Computed properties of VPt5Ni6 (Immm)

The starting structure is a calculated one from the Alexandria database (agm006064912).

Our DFT code relaxed the cell in PBEsol, with our DFT code's soft PAW datasets, plane waves to 420 eV, Gaussian smearing of 0.1 eV. That geometry also served for the hybrid HSE06 (our DFT code). A copy was also relaxed with the machine-learned potential PET-OMat-S.

Computing times, on virtual CPUs of a shared AMD EPYC server
Method | k-points | One run
PBEsol (our DFT code) | 9×9×9 | 1.8 min on 1 CPU
r2SCAN (our DFT code) | 9×9×9 | 65 s on 2 CPUs
MGGAC (VASP) | 9×9×9 | not given
HSE06 (our DFT code) | 9×9×9 | 84 s on 16 CPUs
HISS (our DFT code) | 9×9×9 | 1.6 min on 16 CPUs
PET-OMat-S | n/a | under 1 s on 1 CPU
One run is the wall time to compute the 12-atom cell from scratch, at fixed geometry with those k-points, plus any analysis of its bands, orbitals and charges, which differs between methods.

The properties listed below are for a state with no moment on Ni. HSE06 tends to make a metal's bands too wide and its moments too large, so a GGA is often nearer to measurement. The density of states is a broadened average over interpolated bands, and can be 20% or more from the value at the Fermi level itself.

The crystal is orthorhombic (Immm). Its primitive cell in POSCAR format:
VPt5Ni6
1.0
3.7353 0 0
-1.8676 3.5687 5.6444
1.8676 -3.5687 5.6444
V Ni Pt
1 6 5
Direct
0 0 0
0.2551 0.7551 0.2449
0.7449 0.2449 0.7551
0.2473 0.4119 0.9173
0.7527 0.5881 0.0827
0.7527 0.9173 0.4119
0.2473 0.0827 0.5881
0.5 0.5 0.5
0 0.3338 0.3338
0 0.6662 0.6662
0.5 0.1594 0.1594
0.5 0.8406 0.8406

Property | Method and value
Formation energy (eV/atom) | PBEsol gives −0.183, PET-OMat-S gives −0.185
Volume per atom (Å³) | PBEsol gives 12.54, PET-OMat-S gives 13.03
Bulk modulus (GPa) | PBEsol gives 258, PET-OMat-S gives 216
Density of states within 0.4 eV of E_F (states/eV per atom) | PBEsol gives 1.39, HSE06 gives 0.74
Shear modulus (GPa) | PBEsol gives 98, PET-OMat-S gives 85
Debye temperature from elasticity (K) | PBEsol gives 365, PET-OMat-S gives 341

It has no band gap in PBEsol, and the states at the Fermi level are mainly Ni d and Pt d. It has none in HSE06 or HISS either.

At 0 K, PBEsol finds no imaginary vibration at the zone centre.